Orthorhombic CuIn5 from first principles

This crystal was derived from AgIn5 (Cmmm) by replacing Ag by Cu.

VASP relaxed the cell in r2SCAN, with PBE PAW potentials (Cu, In_d), a 500 eV cutoff, Gaussian smearing of 0.1 eV. A copy was also relaxed with PBEsol (VASP).

Computing times, on virtual CPUs of a shared Intel Xeon server
Method | k-points | One run
r2SCAN (VASP) | 9×9×9 | not given
r2SCAN (GPAW) | 9×9×9 | 7.4 min on 8 CPUs
PBEsol (VASP) | 9×9×9 | not given
One run is the wall time to compute the 6-atom cell from scratch, at fixed geometry with those k-points, plus any analysis of its bands, orbitals and charges, which differs between methods.

A machine-learned potential finds that this structure, once disturbed, distorts and gains at least 70 meV per atom. The density of states is a broadened average over interpolated bands, and can be 20% or more from the value at the Fermi level itself. A review of the runs doubts the density of states, as the k-mesh, or the interpolation on it, may be too coarse.

Orthorhombic, Cmmm (No. 65), with a = 4.277 Å, b = 13.358 Å, c = 4.889 Å
Cu 2a (0, 0, 0)
In 2c (0, 1/2, 1/2), 4i (0, 0.3516, 0), 4j (0, 0.1643, 1/2)

Property | Method and value
Formation energy (eV/atom) | r2SCAN gives 0.125, PBEsol gives 0.122
Volume per atom (Å³) | r2SCAN gives 23.28, PBEsol gives 22.67
Density of states at E_F (states/eV per atom) | r2SCAN gives 0.45, PBEsol gives 0.47

It has no band gap in r2SCAN, and the states at the Fermi level are mainly In p and In s. The machine-learned potential PET-OMat-S has no result, as it relaxes the crystal to another structure.

In r2SCAN it is unstable against its elements.